Relaxed structures: Ru2RhCo5

The amount of Ni in Ru2RhCo5 was varied, by putting it in place of one Co atom (next to 12 Co) in cells of 32 and 8 atoms. In each cell the atoms and the lattice relaxed.

Ni substituting for Co (next to 12 Co) in Ru2RhCo5 (P3m1), 5% Ni, spin-polarized, relaxed in PBEsol (doubtful):
{"group": "P3m1", "cell": {"a": 5.177, "c": 16.117}, "sites": [["Co", "1b", "1/3", "2/3", 0.0704], ["Co", "1b", "1/3", "2/3", 0.3084], ["Co", "1b", "1/3", "2/3", 0.5602], ["Co", "1b", "1/3", "2/3", 0.8113], ["Co", "3d", 0.3334, 0.1667, 0.07], ["Co", "3d", 0.3336, 0.1668, 0.5603], ["Co", "3d", 0.3337, 0.1668, 0.8112], ["Co", "3d", 0.3339, 0.1669, 0.3088], ["Co", "3d", 0.5016, 0.0032, 0.1888], ["Ni", "1a", 0, 0, 0.1893], ["Rh", "1a", 0, 0, 0.9398], ["Rh", "3d", 0.5001, 0.0002, 0.9405], ["Ru", "1a", 0, 0, 0.4353], ["Ru", "1a", 0, 0, 0.6855], ["Ru", "3d", 0.5, 0, 0.6857], ["Ru", "3d", 0.5001, 0.0001, 0.4348]]}

Ni substituting for Co (next to 12 Co) in Ru2RhCo5 (P3m1), 20% Ni, spin-polarized, relaxed in PBEsol (doubtful):
8
Lattice="2.5906 0 0 -1.2953 2.2435 0 0 0 16.1146" pbc="T T T"
Co 1.295 0.748 1.119
Ni 0 0 3.046
Co 1.295 0.748 4.982
Ru 0 0 7.011
Co 1.295 0.748 9.029
Ru 0 0 11.049
Co 1.295 0.748 13.07
Rh 0 0 15.151
